Relaxed structures: LiMnPO5

In LiMnPO5, one P atom in 4 was replaced by N, Si or Ge. All runs used one cell of 32 atoms, in which the atoms and the lattice relaxed.

LiMnPO5 (P-1), spin-polarized, relaxed in HSE06:
{"group": "P-1", "cell": {"a": 5.096, "b": 5.177, "c": 6.814, "alpha": 106.9, "beta": 107.18, "gamma": 98.85}, "sites": [["Li", "2i", 0.27, 0.6477, 0.2462], ["Mn", "1a", 0, 0, 0], ["Mn", "1b", 0, 0, 0.5], ["O", "2i", 0.0933, 0.9438, 0.2579], ["O", "2i", 0.1171, 0.6725, 0.8811], ["O", "2i", 0.2529, 0.7813, 0.5791], ["O", "2i", 0.3082, 0.3359, 0.6471], ["O", "2i", 0.3689, 0.2344, 0.0853], ["P", "2i", 0.3239, 0.6462, 0.7544]]}

LiMnPO5 (P-1), spin-polarized, relaxed in r2SCAN+rVV10:
{"group": "P-1", "cell": {"a": 5.065, "b": 5.174, "c": 6.781, "alpha": 106.38, "beta": 106.9, "gamma": 99.91}, "sites": [["Li", "2i", 0.2748, 0.6532, 0.2489], ["Mn", "1a", 0, 0, 0], ["Mn", "1b", 0, 0, 0.5], ["O", "2i", 0.1018, 0.9502, 0.261], ["O", "2i", 0.1031, 0.6634, 0.8772], ["O", "2i", 0.2587, 0.7877, 0.583], ["O", "2i", 0.3112, 0.3407, 0.6485], ["O", "2i", 0.3739, 0.2261, 0.0705], ["P", "2i", 0.3216, 0.6485, 0.758]]}

LiMnPO5 (P-1), spin-polarized, relaxed in HSE12:
{"group": "P-1", "cell": {"a": 5.082, "b": 5.161, "c": 6.799, "alpha": 106.9, "beta": 107.25, "gamma": 98.78}, "sites": [["Li", "2i", 0.2695, 0.6474, 0.2451], ["Mn", "1a", 0, 0, 0], ["Mn", "1b", 0, 0, 0.5], ["O", "2i", 0.0939, 0.9439, 0.2581], ["O", "2i", 0.118, 0.6731, 0.8818], ["O", "2i", 0.2514, 0.7798, 0.5788], ["O", "2i", 0.3081, 0.335, 0.648], ["O", "2i", 0.3685, 0.2343, 0.0857], ["P", "2i", 0.3239, 0.6456, 0.7546]]}

N substituting for P in LiMnPO5 (P-1), 1 in 4, spin-polarized, relaxed in HSE06:
32
Lattice="-4.1638 -5.0161 -0.0088 3.0561 -2.3317 6.0619 -2.8168 2.7994 6.0216" pbc="T T T"
O 0.067 -0.878 1.57
O -1.884 -2.569 2.248
Mn -0.969 -1.097 3.044
O 0.408 -2.257 3.637
O -4.587 -2.301 3.697
O -4.21 -4.49 3.809
Li -3.168 0.094 4.386
Li -2.377 -4.961 4.498
N -4.603 -3.383 4.536
O -1.992 -1.361 4.497
P 0.448 -3.481 4.561
O -1.658 1.424 5.128
O -0.924 -3.678 5.239
O 1.589 -3.375 5.574
O -3.672 -3.291 5.554
Mn -2.006 -2.306 6.006
Mn -6.932 -2.213 6.003
O -0.451 -1.345 6.493
O -5.457 -1.179 6.498
O -2.162 -5.985 6.827
O -2.984 -0.89 6.821
P 0.645 -1.159 7.531
P -4.337 -1.061 7.526
Li -1.56 0.473 7.518
O -1.993 -3.264 7.557
Li -0.752 -4.693 7.68
O 0.25 0.115 8.288
O 0.689 -2.328 8.521
O -4.306 -2.244 8.5
Mn -2.955 -3.45 9.078
O -2 -1.956 9.805
O -3.968 -3.623 10.54

N substituting for P in LiMnPO5 (P-1), 1 in 4, spin-polarized, relaxed in PBEsol:
32
Lattice="-4.0328 -4.8489 -0.0232 3.1415 -2.3875 6.1032 -2.8454 2.8204 6.0196" pbc="T T T"
O 0.053 -0.868 1.558
O -1.748 -2.653 2.417
Mn -0.924 -1.047 3.065
O -4.132 -4.195 3.627
O 0.56 -2.058 3.744
O -4.455 -1.982 3.769
Li -3.259 0.076 4.342
Li -2.321 -4.938 4.413
N -4.521 -3.162 4.511
O -1.903 -1.259 4.534
P 0.532 -3.381 4.564
O -1.71 1.452 5.07
O -0.873 -3.618 5.171
O 1.647 -3.396 5.633
O -3.586 -3.187 5.555
Mn -1.916 -2.244 6.008
Mn -6.821 -2.021 5.987
O -5.3 -1.033 6.438
O -0.311 -1.337 6.456
O -1.901 -5.864 6.914
O -2.835 -0.81 6.898
O -1.915 -3.209 7.536
P -4.222 -1.031 7.539
P 0.741 -1.263 7.567
Li -1.427 0.617 7.727
Li -0.5 -4.541 7.849
O -4.272 -2.328 8.394
O 0.709 -2.538 8.451
O 0.334 -0.067 8.462
Mn -2.808 -3.363 9.089
O -1.936 -1.759 9.673
O -3.778 -3.472 10.579

N substituting for P in LiMnPO5 (P-1), 1 in 4, spin-polarized, relaxed in r2SCAN:
32
Lattice="-4.0796 -4.9154 -0.0239 3.1223 -2.3729 6.1006 -2.8329 2.822 6.027" pbc="T T T"
O 0.075 -0.892 1.559
O -1.795 -2.64 2.367
Mn -0.937 -1.07 3.059
O -4.155 -4.292 3.669
O 0.518 -2.124 3.722
O -4.492 -2.077 3.757
Li -3.233 0.085 4.353
Li -2.344 -4.942 4.451
N -4.544 -3.237 4.516
O -1.94 -1.281 4.53
P 0.513 -3.417 4.566
O -1.693 1.447 5.09
O -0.879 -3.638 5.192
O 1.63 -3.398 5.62
O -3.607 -3.24 5.558
Mn -1.935 -2.265 6.018
Mn -6.861 -2.085 5.995
O -0.346 -1.33 6.483
O -5.347 -1.079 6.462
O -1.985 -5.92 6.907
O -2.886 -0.843 6.891
P -4.263 -1.042 7.542
O -1.916 -3.248 7.552
P 0.715 -1.229 7.574
Li -1.461 0.556 7.641
Li -0.576 -4.612 7.808
O -4.287 -2.305 8.427
O 0.315 -0.012 8.426
O 0.707 -2.473 8.48
Mn -2.857 -3.391 9.094
O -1.952 -1.812 9.719
O -3.846 -3.512 10.581

N substituting for P in LiMnPO5 (P-1), 1 in 4, spin-polarized, relaxed in r2SCAN+rVV10:
32
Lattice="-4.0247 -4.8384 -0.0319 3.1375 -2.3735 6.095 -2.8321 2.8188 6.0125" pbc="T T T"
O 0.087 -0.894 1.555
O -1.741 -2.649 2.417
Mn -0.915 -1.052 3.059
O -4.115 -4.178 3.617
O -4.441 -1.973 3.776
O 0.557 -2.042 3.766
Li -3.262 0.075 4.345
Li -2.334 -4.925 4.418
N -4.502 -3.155 4.501
O -1.917 -1.237 4.527
P 0.537 -3.367 4.558
O -1.707 1.446 5.074
O -0.862 -3.601 5.163
O 1.64 -3.389 5.629
O -3.575 -3.19 5.553
Mn -1.901 -2.233 6.003
Mn -6.808 -2.007 5.977
O -5.285 -1.01 6.43
O -0.309 -1.301 6.459
O -1.9 -5.846 6.912
O -2.832 -0.805 6.885
O -1.872 -3.214 7.53
P -4.212 -1.015 7.523
Li -1.374 0.609 7.532
P 0.739 -1.245 7.568
Li -0.482 -4.52 7.832
O 0.715 -2.52 8.432
O -4.254 -2.31 8.362
O 0.334 -0.056 8.458
Mn -2.806 -3.337 9.073
O -1.927 -1.734 9.655
O -3.783 -3.435 10.563

N substituting for P in LiMnPO5 (P-1), 1 in 4, spin-polarized, relaxed in HSE12:
32
Lattice="-4.1527 -5.0001 -0.008 3.047 -2.3244 6.047 -2.8101 2.7903 6.0074" pbc="T T T"
O 0.071 -0.875 1.568
O -1.875 -2.556 2.242
Mn -0.965 -1.095 3.038
O 0.404 -2.251 3.631
O -4.581 -2.301 3.686
O -4.199 -4.479 3.809
Li -3.159 0.093 4.376
Li -2.372 -4.948 4.485
N -4.591 -3.376 4.528
O -1.99 -1.357 4.486
P 0.445 -3.471 4.552
O -1.656 1.418 5.119
O -0.924 -3.667 5.226
O -3.668 -3.275 5.543
O 1.582 -3.363 5.565
Mn -2.001 -2.301 5.992
Mn -6.915 -2.205 5.991
O -0.451 -1.345 6.478
O -5.445 -1.175 6.486
O -2.158 -5.967 6.811
O -2.977 -0.887 6.802
O -1.986 -3.256 7.54
P 0.642 -1.154 7.513
P -4.325 -1.055 7.508
Li -1.551 0.474 7.468
Li -0.752 -4.681 7.668
O 0.247 0.119 8.264
O 0.692 -2.316 8.504
O -4.29 -2.233 8.481
Mn -2.949 -3.44 9.058
O -1.996 -1.952 9.785
O -3.961 -3.612 10.515

Si substituting for P in LiMnPO5 (P-1), 1 in 4, spin-polarized, relaxed in HSE06:
32
Lattice="-4.3097 -5.1271 0.0366 3.0443 -2.3398 6.1631 -2.8752 2.7728 6.1437" pbc="T T T"
O 0.009 -0.898 1.562
O -2.031 -2.556 2.189
Mn -0.957 -1.139 2.978
O 0.266 -2.512 3.535
O -4.864 -2.446 3.524
O -0.073 0.076 4.004
P 0.367 -3.57 4.635
O -2.065 -1.4 4.6
Si -4.763 -3.591 4.663
Li -2.46 -5.091 4.809
Li -3.322 0.098 4.928
O -0.954 -3.72 5.418
O -1.842 1.375 5.462
O -3.489 -3.364 5.624
O 1.506 -3.309 5.624
Mn -2.082 -2.403 6.238
O -5.664 -1.363 6.689
O -0.565 -1.327 6.691
O -2.38 -6.038 6.877
O -3.198 -0.973 6.896
P 0.618 -1.092 7.633
Li -1.671 0.403 7.578
P -4.529 -1.132 7.684
Li -0.932 -4.747 7.839
O -2.056 -3.225 7.767
O -4.09 -4.89 8.34
O -4.409 -2.222 8.743
O 0.769 -2.212 8.67
Mn -3.098 -3.539 9.269
O -2.107 -2.156 10.177
O -4.124 -3.801 10.732
Mn -4.129 -4.689 12.289

Si substituting for P in LiMnPO5 (P-1), 1 in 4, spin-polarized, relaxed in PBEsol:
32
Lattice="-4.2364 -5.0709 -0.0137 3.1026 -2.3465 6.0968 -2.8699 2.8389 6.0698" pbc="T T T"
O -0.021 -0.871 1.564
O -2.001 -2.549 2.159
Mn -0.955 -1.128 3.039
O 0.341 -2.438 3.517
O -4.775 -2.297 3.461
O 0.009 0.176 3.919
Li -2.36 -5.068 4.542
Si -4.707 -3.487 4.572
P 0.417 -3.535 4.602
O -1.971 -1.45 4.557
Li -3.214 0.072 4.585
O -0.945 -3.743 5.324
O -1.88 1.378 5.388
O -3.499 -3.257 5.645
O 1.5 -3.274 5.662
Mn -2.043 -2.321 6.07
Mn -2.87 2.817 6.066
O -5.542 -1.297 6.512
O -0.444 -1.31 6.561
O -2.187 -5.967 6.83
O -3.092 -0.854 6.807
Li -1.63 0.485 7.375
O -1.978 -3.091 7.622
P 0.688 -1.079 7.573
P -4.446 -1.042 7.563
Li -0.804 -4.651 7.695
O -3.97 -4.799 8.202
O -4.345 -2.154 8.629
O 0.786 -2.194 8.657
Mn -2.993 -3.438 9.14
O -2.001 -2.03 10.021
O -3.994 -3.733 10.581

Si substituting for P in LiMnPO5 (P-1), 1 in 4, spin-polarized, relaxed in r2SCAN:
32
Lattice="-4.2586 -5.0903 0.0037 3.08 -2.344 6.1203 -2.8743 2.82 6.1001" pbc="T T T"
O 0.018 -0.889 1.577
O -2.008 -2.555 2.176
Mn -0.952 -1.134 3.026
O 0.322 -2.46 3.541
O -4.805 -2.344 3.501
O -0.021 0.152 3.955
Li -2.398 -5.066 4.621
Si -4.723 -3.518 4.615
P 0.402 -3.548 4.619
O -2.03 -1.437 4.585
Li -3.237 0.091 4.644
O -0.952 -3.736 5.343
O -1.869 1.38 5.411
O -3.508 -3.303 5.665
O 1.493 -3.298 5.661
Mn -2.059 -2.34 6.112
Mn -2.872 2.804 6.09
O -5.577 -1.305 6.572
O -0.476 -1.312 6.603
O -2.251 -5.994 6.87
O -3.126 -0.89 6.855
Li -1.647 0.458 7.418
P -4.475 -1.066 7.608
P 0.659 -1.083 7.601
O -1.986 -3.14 7.661
Li -0.845 -4.695 7.751
O -4.011 -4.831 8.254
O -4.376 -2.171 8.665
O 0.768 -2.196 8.669
Mn -3.044 -3.471 9.201
O -2.042 -2.063 10.069
O -4.068 -3.741 10.634

Si substituting for P in LiMnPO5 (P-1), 1 in 4, spin-polarized, relaxed in r2SCAN+rVV10:
32
Lattice="-4.1787 -5.0289 -0.0023 3.0873 -2.3626 6.1086 -2.8756 2.8397 6.0847" pbc="T T T"
O 0.043 -0.889 1.576
O -1.963 -2.563 2.191
Mn -0.931 -1.122 3.022
O -4.719 -2.237 3.52
O 0.369 -2.401 3.566
O -0.022 0.197 3.922
Li -2.342 -5.045 4.532
Li -3.22 0.096 4.518
P 0.421 -3.516 4.621
Si -4.665 -3.437 4.61
O -2.015 -1.417 4.572
O -0.953 -3.72 5.299
O -1.914 1.384 5.364
O 1.471 -3.282 5.708
O -3.497 -3.244 5.715
Mn -2.017 -2.307 6.102
Mn -2.877 2.82 6.077
O -5.475 -1.257 6.505
O -0.414 -1.302 6.542
O -2.121 -5.94 6.892
O -3.04 -0.849 6.88
Li -1.604 0.498 7.404
O -1.913 -3.103 7.648
P 0.688 -1.099 7.583
P -4.41 -1.036 7.584
Li -0.764 -4.64 7.767
O 0.256 0.222 8.26
O -4.338 -2.162 8.623
O 0.767 -2.237 8.63
Mn -2.977 -3.422 9.18
O -2.003 -1.988 10.026
O -4.006 -3.685 10.608

Si substituting for P in LiMnPO5 (P-1), 1 in 4, spin-polarized, relaxed in HSE12:
32
Lattice="-4.2974 -5.1133 0.042 3.0314 -2.3365 6.1492 -2.8718 2.7628 6.1319" pbc="T T T"
O 0.013 -0.899 1.558
O -2.025 -2.551 2.185
Mn -0.955 -1.134 2.969
O 0.258 -2.51 3.529
O -4.853 -2.44 3.524
O -0.071 0.077 3.989
P 0.36 -3.563 4.628
O -2.07 -1.395 4.588
Si -4.753 -3.586 4.658
Li -2.456 -5.08 4.798
Li -3.325 0.093 4.938
O -0.958 -3.71 5.407
O -1.845 1.369 5.446
O -3.487 -3.354 5.622
O 1.494 -3.298 5.615
Mn -2.082 -2.403 6.234
O -5.65 -1.367 6.678
O -0.568 -1.327 6.673
O -2.376 -6.024 6.864
O -3.192 -0.975 6.886
P 0.613 -1.09 7.611
Li -1.672 0.396 7.579
P -4.521 -1.133 7.672
Li -0.935 -4.739 7.831
O -2.048 -3.219 7.76
O -4.079 -4.88 8.326
O 0.766 -2.21 8.642
O -4.399 -2.219 8.727
Mn -3.095 -3.534 9.254
O -2.112 -2.157 10.163
O -4.125 -3.796 10.713
Mn -4.126 -4.682 12.266

Ge substituting for P in LiMnPO5 (P-1), 1 in 4, spin-polarized, relaxed in HSE06:
32
Lattice="-4.2517 -5.098 0.0472 3.0945 -2.4181 6.2 -2.9145 2.8078 6.1526" pbc="T T T"
O -0.003 -0.949 1.548
O -2.026 -2.629 2.173
Mn -0.954 -1.178 2.973
O 0.282 -2.524 3.539
O -4.743 -2.221 3.551
O -0.043 0.028 3.972
Li -3.285 0.081 4.411
O -2.056 -1.432 4.616
P 0.385 -3.55 4.68
Ge -4.76 -3.52 4.701
Li -2.374 -5.11 4.798
O -0.949 -3.728 5.424
O -2.069 1.345 5.385
O 1.441 -3.208 5.717
O -3.436 -3.427 5.808
Mn -2.043 -2.391 6.302
O -5.547 -1.48 6.641
O -0.481 -1.33 6.727
O -2.216 -6.057 7.026
O -3.128 -0.991 7.005
P -4.5 -1.168 7.707
P 0.683 -1.136 7.697
O -1.973 -3.197 7.84
Li -1.707 0.356 7.755
Li -0.848 -4.721 7.894
O -3.973 -4.935 8.471
O 0.799 -2.294 8.723
O -4.399 -2.241 8.795
Mn -3.036 -3.506 9.334
O -2.078 -2.082 10.225
O -4.051 -3.777 10.811
Mn 0.16 0.382 12.3

Ge substituting for P in LiMnPO5 (P-1), 1 in 4, spin-polarized, relaxed in PBEsol:
32
Lattice="-3.9978 -4.875 -0.0303 3.2357 -2.4892 6.1851 -2.9162 2.9245 6.0858" pbc="T T T"
O 0.006 -0.949 1.516
O -1.822 -2.687 2.283
Mn -0.902 -1.099 3.037
O -4.465 -1.735 3.566
O -3.974 -4.552 3.681
O 0.549 -2.212 3.666
Li -3.324 -0.01 4.29
Li -2.19 -5.08 4.391
P 0.537 -3.425 4.641
Ge -4.552 -3.165 4.591
O -1.87 -1.356 4.607
O -0.87 -3.663 5.237
O -2.165 1.424 5.239
O 1.521 -3.269 5.812
O -3.366 -3.175 5.88
Mn -1.863 -2.224 6.139
O -5.249 -1.199 6.419
O -0.198 -1.293 6.561
O -1.709 -5.894 7.043
O -2.838 -0.788 7.007
P -4.262 -1.018 7.595
O -1.732 -3.049 7.667
P 0.872 -1.22 7.663
Li -1.471 0.616 7.835
Li -0.394 -4.472 7.893
O 0.442 0.015 8.504
O 0.873 -2.483 8.6
O -4.244 -2.246 8.553
Mn -2.731 -3.298 9.206
O -1.891 -1.734 9.929
O -3.703 -3.534 10.698
Mn 0.291 0.395 12.251

Ge substituting for P in LiMnPO5 (P-1), 1 in 4, spin-polarized, relaxed in r2SCAN:
32
Lattice="-4.0453 -4.9253 -0.0113 3.2068 -2.4839 6.2091 -2.9177 2.9036 6.118" pbc="T T T"
O 0.026 -0.976 1.532
O -1.861 -2.693 2.286
Mn -0.903 -1.121 3.019
O -4.518 -1.83 3.595
O 0.507 -2.277 3.658
O -4.043 -4.656 3.771
Li -3.328 -0.007 4.325
Li -2.218 -5.076 4.452
Ge -4.588 -3.236 4.635
O -1.937 -1.363 4.645
P 0.514 -3.454 4.658
O -0.883 -3.671 5.268
O -2.144 1.422 5.271
O 1.5 -3.271 5.81
O -3.383 -3.232 5.89
Mn -1.893 -2.259 6.186
O -5.304 -1.247 6.492
O -0.245 -1.301 6.618
O -1.807 -5.948 7.09
O -2.897 -0.839 7.051
P -4.312 -1.055 7.648
O -1.759 -3.103 7.709
P 0.833 -1.214 7.701
Li -0.485 -4.552 7.93
Li -1.519 0.553 7.851
O 0.413 0.029 8.521
O 0.851 -2.46 8.645
O -4.283 -2.254 8.622
Mn -2.803 -3.352 9.28
O -1.93 -1.802 10.008
O -3.794 -3.563 10.752
Mn 0.262 0.388 12.303

Ge substituting for P in LiMnPO5 (P-1), 1 in 4, spin-polarized, relaxed in r2SCAN+rVV10:
32
Lattice="-3.9696 -4.8456 -0.0234 3.2239 -2.4916 6.2028 -2.9108 2.9118 6.1" pbc="T T T"
O 0.041 -0.98 1.524
O -1.806 -2.695 2.321
Mn -0.882 -1.101 3.015
O -4.445 -1.721 3.598
O -3.965 -4.523 3.702
O 0.562 -2.192 3.697
Li -3.328 0.012 4.301
Li -2.191 -5.065 4.404
P 0.542 -3.413 4.648
Ge -4.521 -3.145 4.616
O -1.908 -1.317 4.636
O -0.867 -3.636 5.223
O -2.162 1.428 5.233
O 1.511 -3.283 5.824
O -3.353 -3.172 5.903
Mn -1.844 -2.216 6.166
O -5.215 -1.169 6.442
O -0.182 -1.285 6.571
O -1.686 -5.875 7.086
O -2.816 -0.796 7.062
P -4.243 -1.019 7.624
O -1.691 -3.07 7.679
P 0.869 -1.228 7.683
Li -0.371 -4.468 7.931
Li -1.44 0.63 7.873
O 0.437 -0.013 8.536
O 0.868 -2.496 8.597
O -4.237 -2.253 8.558
Mn -2.728 -3.293 9.249
O -1.888 -1.717 9.929
O -3.71 -3.485 10.723
Mn 0.285 0.385 12.28

Ge substituting for P in LiMnPO5 (P-1), 1 in 4, spin-polarized, relaxed in HSE12:
32
Lattice="-4.2391 -5.0832 0.0534 3.0828 -2.4166 6.1889 -2.9105 2.796 6.1413" pbc="T T T"
O 0.001 -0.952 1.544
O -2.017 -2.624 2.176
Mn -0.949 -1.174 2.964
O 0.278 -2.517 3.539
O -4.733 -2.215 3.557
O -0.041 0.032 3.954
Li -3.283 0.085 4.394
O -2.058 -1.427 4.608
Ge -4.749 -3.514 4.698
P 0.378 -3.542 4.675
Li -2.373 -5.101 4.799
O -0.954 -3.718 5.415
O -2.07 1.34 5.367
O 1.432 -3.202 5.708
O -3.434 -3.419 5.808
Mn -2.042 -2.392 6.301
O -5.535 -1.482 6.633
O -0.483 -1.333 6.712
O -2.211 -6.047 7.02
O -3.12 -0.997 7
P -4.491 -1.171 7.696
P 0.678 -1.14 7.681
O -1.965 -3.197 7.836
Li -1.703 0.351 7.75
Li -0.85 -4.716 7.895
O -3.963 -4.929 8.463
O 0.795 -2.297 8.701
O -4.389 -2.245 8.778
Mn -3.032 -3.503 9.324
O -2.084 -2.082 10.208
O -4.05 -3.771 10.797
Mn 0.152 0.372 12.275
